Relaxed structures: KTiPCl

A uniaxial stress strained KTiPCl along [0001]. Positive strain is tensile. Indices refer to the conventional cell of the ordered crystal (R3m). The atoms and the rest of the lattice relaxed, so that the only stress is the imposed one.

KTiPCl (R3m), -1.5% uniaxial strain along [0001], spin-polarized, relaxed in PBEsol (Quantum ESPRESSO):
{"group": "R3m", "cell": {"a": 3.716, "c": 21.68}, "sites": [["Cl", "3a", 0, 0, 0.735], ["K", "3a", 0, 0, 0.5037], ["P", "3a", 0, 0, 0.2715], ["Ti", "3a", 0, 0, 0.9898]]}

KTiPCl (R3m), -3% uniaxial strain along [0001], spin-polarized, relaxed in PBEsol (Quantum ESPRESSO):
{"group": "R3m", "cell": {"a": 3.735, "c": 21.35}, "sites": [["Cl", "3a", 0, 0, 0.7353], ["K", "3a", 0, 0, 0.5033], ["P", "3a", 0, 0, 0.2716], ["Ti", "3a", 0, 0, 0.9898]]}

KTiPCl (R3m), -4.5% uniaxial strain along [0001], spin-polarized, relaxed in PBEsol (Quantum ESPRESSO):
{"group": "R3m", "cell": {"a": 3.755, "c": 21.02}, "sites": [["Cl", "3a", 0, 0, 0.7355], ["K", "3a", 0, 0, 0.5029], ["P", "3a", 0, 0, 0.2718], ["Ti", "3a", 0, 0, 0.9898]]}

KTiPCl (R3m), -4.5% uniaxial strain along [0001], other dimensions held, spin-polarized, relaxed in PBEsol (Quantum ESPRESSO):
{"group": "R3m", "cell": {"a": 3.698, "c": 21.02}, "sites": [["Cl", "3a", 0, 0, 0.2644], ["K", "3a", 0, 0, 0.4971], ["P", "3a", 0, 0, 0.7292], ["Ti", "3a", 0, 0, 0.0093]]}
